Relaxed structures: Cs4AuCuAs2

Hydrostatic pressure was applied to Cs4AuCuAs2. The atoms and the lattice relaxed at each pressure.

Cs4AuCuAs2 (C2/m), relaxed in PBEsol+D3 (SIESTA):
{"group": "C2/m", "cell": {"a": 7.616, "b": 10.844, "c": 6.289, "beta": 90.89}, "sites": [["As", "4i", 0.2424, 0, 0.2322], ["Au", "2c", 0, 0, 0.5], ["Cs", "8j", 0.1548, 0.329, 0.2523], ["Cu", "2a", 0, 0, 0]]}

Cs4AuCuAs2 (C2/m), at 2 GPa, relaxed in r2SCAN (our DFT code):
{"group": "C2/m", "cell": {"a": 7.683, "b": 10.89, "c": 6.267, "beta": 91.09}, "sites": [["As", "4i", 0.2367, 0, 0.2334], ["Au", "2c", 0, 0, 0.5], ["Cs", "8j", 0.1509, 0.3291, 0.2523], ["Cu", "2a", 0, 0, 0]]}

Cs4AuCuAs2 (C2/m), at 2 GPa, relaxed in PBEsol (our DFT code):
{"group": "C2/m", "cell": {"a": 7.608, "b": 10.717, "c": 6.097, "beta": 91.12}, "sites": [["As", "4i", 0.2422, 0, 0.2337], ["Au", "2c", 0, 0, 0.5], ["Cs", "8j", 0.1506, 0.3285, 0.2523], ["Cu", "2a", 0, 0, 0]]}

Cs4AuCuAs2 (C2/m), at 2 GPa, relaxed in PBEsol+D3 (SIESTA):
{"group": "C2/m", "cell": {"a": 7.475, "b": 10.594, "c": 6.059, "beta": 91.05}, "sites": [["As", "4i", 0.2491, 0.5, 0.7681], ["Au", "2c", 0, 0, 0.5], ["Cs", "8j", 0.1521, 0.3267, 0.2527], ["Cu", "2a", 0, 0, 0]]}

Cs4AuCuAs2 (C2/m), at 4 GPa, relaxed in r2SCAN (our DFT code):
{"group": "C2/m", "cell": {"a": 7.583, "b": 10.682, "c": 6.08, "beta": 91.24}, "sites": [["As", "4i", 0.2431, 0, 0.2332], ["Au", "2c", 0, 0, 0.5], ["Cs", "8j", 0.1489, 0.3273, 0.2526], ["Cu", "2a", 0, 0, 0]]}

Cs4AuCuAs2 (C2/m), at 4 GPa, relaxed in PBEsol (our DFT code):
{"group": "C2/m", "cell": {"a": 7.5, "b": 10.514, "c": 5.926, "beta": 91.27}, "sites": [["As", "4i", 0.2486, 0, 0.2336], ["Au", "2c", 0, 0, 0.5], ["Cs", "8j", 0.1489, 0.3266, 0.2524], ["Cu", "2a", 0, 0, 0]]}

Cs4AuCuAs2 (C2/m), at 4 GPa, relaxed in PBEsol+D3 (SIESTA):
{"group": "C2/m", "cell": {"a": 7.369, "b": 10.415, "c": 5.905, "beta": 91.2}, "sites": [["As", "4i", 0.2435, 0.5, 0.768], ["Au", "2c", 0, 0, 0.5], ["Cs", "8j", 0.151, 0.325, 0.2527], ["Cu", "2a", 0, 0, 0]]}

Cs4AuCuAs2 (C2/m), at 6 GPa, relaxed in r2SCAN (our DFT code):
{"group": "C2/m", "cell": {"a": 7.492, "b": 10.523, "c": 5.947, "beta": 91.34}, "sites": [["As", "4i", 0.248, 0, 0.233], ["Au", "2c", 0, 0, 0.5], ["Cs", "8j", 0.148, 0.3259, 0.2526], ["Cu", "2a", 0, 0, 0]]}

Cs4AuCuAs2 (C2/m), at 6 GPa, relaxed in PBEsol (our DFT code):
{"group": "C2/m", "cell": {"a": 7.405, "b": 10.36, "c": 5.805, "beta": 91.38}, "sites": [["As", "4i", 0.2465, 0.5, 0.7664], ["Au", "2c", 0, 0, 0.5], ["Cs", "8j", 0.1482, 0.3251, 0.2524], ["Cu", "2a", 0, 0, 0]]}

Cs4AuCuAs2 (C2/m), at 6 GPa, relaxed in PBEsol+D3 (SIESTA):
{"group": "C2/m", "cell": {"a": 7.28, "b": 10.272, "c": 5.793, "beta": 91.32}, "sites": [["As", "4i", 0.2391, 0.5, 0.7677], ["Au", "2c", 0, 0, 0.5], ["Cs", "8j", 0.1506, 0.3236, 0.2525], ["Cu", "2a", 0, 0, 0]]}

Cs4AuCuAs2 (C2/m), at 8 GPa, relaxed in r2SCAN (our DFT code):
{"group": "C2/m", "cell": {"a": 7.41, "b": 10.392, "c": 5.844, "beta": 91.42}, "sites": [["As", "4i", 0.248, 0.5, 0.767], ["Au", "2c", 0, 0, 0.5], ["Cs", "8j", 0.1476, 0.3248, 0.2526], ["Cu", "2a", 0, 0, 0]]}

Cs4AuCuAs2 (C2/m), at 8 GPa, relaxed in PBEsol (our DFT code):
{"group": "C2/m", "cell": {"a": 7.319, "b": 10.233, "c": 5.712, "beta": 91.45}, "sites": [["As", "4i", 0.2424, 0.5, 0.7664], ["Au", "2c", 0, 0, 0.5], ["Cs", "8j", 0.148, 0.3239, 0.2523], ["Cu", "2a", 0, 0, 0]]}

Cs4AuCuAs2 (C2/m), at 8 GPa, relaxed in PBEsol+D3 (SIESTA):
{"group": "C2/m", "cell": {"a": 7.203, "b": 10.15, "c": 5.705, "beta": 91.4}, "sites": [["As", "4i", 0.2355, 0.5, 0.7676], ["Au", "2c", 0, 0, 0.5], ["Cs", "8j", 0.1503, 0.3224, 0.2523], ["Cu", "2a", 0, 0, 0]]}
